Monoclinic K2Mn2STeSe from first principles

This crystal was modelled from K2Cd2STe2 (C2/m) by replacing 50% of the Te by Se in an ordered pattern, then replacing Cd by Mn.

We optimised the atoms and lattice with plane-wave PBEsol in VASP, keeping the symmetry. We then ran the hybrid HSE06 (VASP) on the result. For comparison we relaxed it with the machine-learned potential MACE-MPA-0.

Computing times, on virtual CPUs of a shared Intel Xeon server
Method | k-points | One run
PBEsol (VASP) | 6×6×6 | not given
r2SCAN (GPAW) | 6×6×6 | 20 min on 8 CPUs
PBEsol0 (VASP) | 3×3×3 | not given
HSE06 (VASP) | 3×3×3 | not given
MACE-MPA-0 | n/a | under 1 s on 1 CPU
One run is the wall time to compute the 7-atom cell from scratch, at fixed geometry with those k-points, plus any analysis of its bands, orbitals and charges, which differs between methods.

Spin-orbit coupling is left out of the properties listed below, though the crystal holds Te. The formation energy's elemental references include antiferromagnetic fcc Mn and the S8 molecule. The spins were started parallel, and another order may lie lower.

The crystal is monoclinic (Cm). Its primitive cell in POSCAR format:
K2Mn2STeSe
1.0
1.2552 -4.1085 0
5.8103 4.021 -0.0871
1.8513 2.8116 6.7852
S K Mn Se Te
1 2 2 1 1
Direct
0.001 0.0034 0.9986
0.5596 0.8056 0.3137
0.4382 0.2026 0.6739
0.8147 0.6854 0.9441
0.1942 0.3042 0.0843
0.8079 0.3581 0.2577
0.1843 0.6408 0.7277

Property | PBEsol | HSE06 | MACE-MPA-0
Band gap (eV) | 0.20 | 2.27 | n/a
Formation energy (eV/atom) | −0.654 | n/a | −0.783
Spin moment per atom (μB) | 1.43 | 1.43 | n/a
Volume per atom (Å³) | 28.17 | n/a | 30.03
Bulk modulus (GPa) | n/a | n/a | 18

The PBEsol gap is so narrow that the bands may be crossed or inverted. The hybrid PBEsol0 in the program VASP disagrees on the band gap, giving 2.84 eV.

At 0 K, MACE-MPA-0 finds no imaginary vibration in a supercell of 14 atoms.